Computed properties of Ir2Co3Rh (Pmm2)

Ir2Co3Rh was modelled from Ir2Co3Ag (Pmm2; itself made from Ir by substitution) by replacing Ag by Rh.

Method
Structure relaxed by r2SCAN in the program VASP. Relaxed separately: PBEsol (VASP) and the machine-learned potential MACE-MPA-0.

Computing times, on virtual CPUs of a shared AMD EPYC server
Method | k-points | One run
r2SCAN (VASP) | 15×11×5 | not given
PBEsol (VASP) | 15×11×5 | not given
MS1 (VASP) | 15×11×5 | not given
MACE-MPA-0 | n/a | under 1 s on 1 CPU
PBEsol+DMFT (w2dynamics) | 14×10×4 | 14 min on 16 CPUs
One run is the wall time to compute the 6-atom cell from scratch, at fixed geometry with those k-points, plus any analysis of its bands, orbitals and charges, which differs between methods. DMFT's k-points and times are for primitive cells, which can have fewer atoms, and one run covers its bands and all the iterations of its loop.

r2SCAN tends to overstate a metal's moments. Optical values are for the mean permittivity over polarisations, from direct transitions, broadened by 0.1 eV or more, and lack excitons, local fields and phonons. They have a k-mesh of their own (24×18×8), which can leave them a few per cent off. Free electrons have Gaussian fillings of 0.2 eV here, and an assumed damping of 0.1 eV. In tests on known metals, the reflectance of orange or red light was typically 5 points off, but up to 30 in coloured ones such as copper and gold. The spins were started parallel, and another order may lie lower.

Structure
The crystal is orthorhombic (Pmm2). Its primitive cell in JSON:
{"lattice_angstrom": [[2.6559, 0.0, 0.0], [0.0, 3.6539, 0.0], [0.0, 0.0, 7.8813]], "species": ["Co", "Co", "Co", "Rh", "Ir", "Ir"], "fractional": [[0.0, 0.0, 0.0075], [0.5, 0.5, 0.1649], [0.5, 0.5, 0.4933], [0.0, 0.0, 0.3266], [0.0, 0.0, 0.6644], [0.5, 0.5, 0.8434]]}

Properties
Property | r2SCAN | PBEsol | MACE-MPA-0
Formation energy (eV/atom) | 0.053 | 0.055 | 0.057
Spin moment per atom (μB) | 1.16 | 0.75 | n/a
Volume per atom (Å³) | 12.75 | 12.25 | 12.92
Reflectance at 589 nm (%) | 69.3 | 74.5 | n/a
Refractive index at 589 nm | 3.04 | 2.88 | n/a

It has no band gap in r2SCAN, and the states at the Fermi level are mainly Co d and Ir d. In Quantum ESPRESSO, PBEsol gives a spin moment per atom of 0.84 μB (while in VASP it gives 0.75 μB). Dynamical mean-field theory (PBEsol+DMFT in w2dynamics; U = 7.3 eV and J = 0.88 eV on Co d; U = 4.5 eV and J = 0.67 eV on Rh d) describes the paramagnet at 600 K. Such results depend on U and J. The paramagnet is a Fermi liquid. It has a mass enhancement of 1.9 and unscreened d moments of up to 0.9 μB.

Stability
At 0 K, MACE-MPA-0 finds no imaginary vibration in a supercell of 48 atoms. In r2SCAN it is unstable against its elements.